Relaxed structures: SnSi4Ge5

Biaxial strain was applied to SnSi4Ge5 in the (0001) plane. Positive strain is tensile. Indices refer to the conventional cell of the ordered crystal (R3m). On the cubic axes of the simpler crystal in which Si and Sn aren't told apart, (0001) is of the type {111}. The atoms and the rest of the lattice relaxed, so that the only stress is the imposed one.

SnSi4Ge5 (R3m), -2% biaxial strain in the (0001) plane, relaxed in PBEsol (VASP):
{"group": "R3m", "cell": {"a": 3.911, "c": 49.568}, "sites": [["Ge", "3a", 0, 0, 0.0541], ["Ge", "3a", 0, 0, 0.2475], ["Ge", "3a", 0, 0, 0.4519], ["Ge", "3a", 0, 0, 0.6448], ["Ge", "3a", 0, 0, 0.8497], ["Si", "3a", 0, 0, 0.1991], ["Si", "3a", 0, 0, 0.4035], ["Si", "3a", 0, 0, 0.597], ["Si", "3a", 0, 0, 0.8013], ["Sn", "3a", 0, 0, 0.0011]]}

SnSi4Ge5 (R3m), -1% biaxial strain in the (0001) plane, relaxed in PBEsol (VASP):
{"group": "R3m", "cell": {"a": 3.951, "c": 49.321}, "sites": [["Ge", "3a", 0, 0, 0.0542], ["Ge", "3a", 0, 0, 0.2477], ["Ge", "3a", 0, 0, 0.452], ["Ge", "3a", 0, 0, 0.6451], ["Ge", "3a", 0, 0, 0.8498], ["Si", "3a", 0, 0, 0.199], ["Si", "3a", 0, 0, 0.4033], ["Si", "3a", 0, 0, 0.5969], ["Si", "3a", 0, 0, 0.8012], ["Sn", "3a", 0, 0, 0.0008]]}

SnSi4Ge5 (R3m), +1% biaxial strain in the (0001) plane, relaxed in PBEsol (VASP):
{"group": "R3m", "cell": {"a": 4.03, "c": 48.867}, "sites": [["Ge", "3a", 0, 0, 0.0543], ["Ge", "3a", 0, 0, 0.248], ["Ge", "3a", 0, 0, 0.4522], ["Ge", "3a", 0, 0, 0.6455], ["Ge", "3a", 0, 0, 0.8501], ["Si", "3a", 0, 0, 0.1988], ["Si", "3a", 0, 0, 0.403], ["Si", "3a", 0, 0, 0.5968], ["Si", "3a", 0, 0, 0.8009], ["Sn", "3a", 0, 0, 0.0003]]}

SnSi4Ge5 (R3m), +2% biaxial strain in the (0001) plane, relaxed in PBEsol (VASP):
{"group": "R3m", "cell": {"a": 4.07, "c": 48.677}, "sites": [["Ge", "3a", 0, 0, 0.1498], ["Ge", "3a", 0, 0, 0.3543], ["Ge", "3a", 0, 0, 0.5477], ["Ge", "3a", 0, 0, 0.7518], ["Ge", "3a", 0, 0, 0.9456], ["Si", "3a", 0, 0, 0.1992], ["Si", "3a", 0, 0, 0.4032], ["Si", "3a", 0, 0, 0.5972], ["Si", "3a", 0, 0, 0.8013], ["Sn", "3a", 0, 0, 0.9999]]}

SnSi4Ge5 (R3m), +2% biaxial strain in the (0001) plane, other dimensions held, relaxed in PBEsol (VASP):
{"group": "R3m", "cell": {"a": 4.07, "c": 49.085}, "sites": [["Ge", "3a", 0, 0, 0.1499], ["Ge", "3a", 0, 0, 0.3544], ["Ge", "3a", 0, 0, 0.5478], ["Ge", "3a", 0, 0, 0.7519], ["Ge", "3a", 0, 0, 0.9457], ["Si", "3a", 0, 0, 0.1991], ["Si", "3a", 0, 0, 0.4032], ["Si", "3a", 0, 0, 0.5971], ["Si", "3a", 0, 0, 0.8012], ["Sn", "3a", 0, 0, 0.9998]]}
